Relaxed structures: Ta3FeS6

A uniaxial stress strained Ta3FeS6 along [0001]. Positive strain is tensile. Indices refer to the conventional cell of the ordered crystal (P6322). The atoms and the rest of the lattice relaxed, so that the only stress is the imposed one.

Ta3FeS6 (P6322), -0.5% uniaxial strain along [0001], spin-polarized, relaxed in PBEsol:
{"group": "P6_322", "cell": {"a": 5.667, "c": 11.377}, "sites": [["Fe", "2c", "1/3", "2/3", 0.25], ["S", "12i", 0.0035, 0.3352, 0.3619], ["Ta", "2a", 0, 0, 0], ["Ta", "4f", "1/3", "2/3", 0.504]]}

Ta3FeS6 (P6322), -1% uniaxial strain along [0001], spin-polarized, relaxed in PBEsol:
{"group": "P6_322", "cell": {"a": 5.672, "c": 11.32}, "sites": [["Fe", "2c", "1/3", "2/3", 0.25], ["S", "12i", 0.0032, 0.335, 0.3615], ["Ta", "2a", 0, 0, 0], ["Ta", "4f", "1/3", "2/3", 0.504]]}

Ta3FeS6 (P6322), -1.5% uniaxial strain along [0001], spin-polarized, relaxed in PBEsol:
{"group": "P6_322", "cell": {"a": 5.677, "c": 11.263}, "sites": [["Fe", "2c", "1/3", "2/3", 0.25], ["S", "12i", 0.003, 0.3347, 0.3612], ["Ta", "2a", 0, 0, 0], ["Ta", "4f", "1/3", "2/3", 0.5039]]}

Ta3FeS6 (P6322), -1.5% uniaxial strain along [0001], other dimensions held, spin-polarized, relaxed in PBEsol:
{"group": "P6_322", "cell": {"a": 5.662, "c": 11.263}, "sites": [["Fe", "2c", "1/3", "2/3", 0.25], ["S", "12i", 0.0025, 0.3343, 0.3609], ["Ta", "2a", 0, 0, 0], ["Ta", "4f", "1/3", "2/3", 0.5038]]}
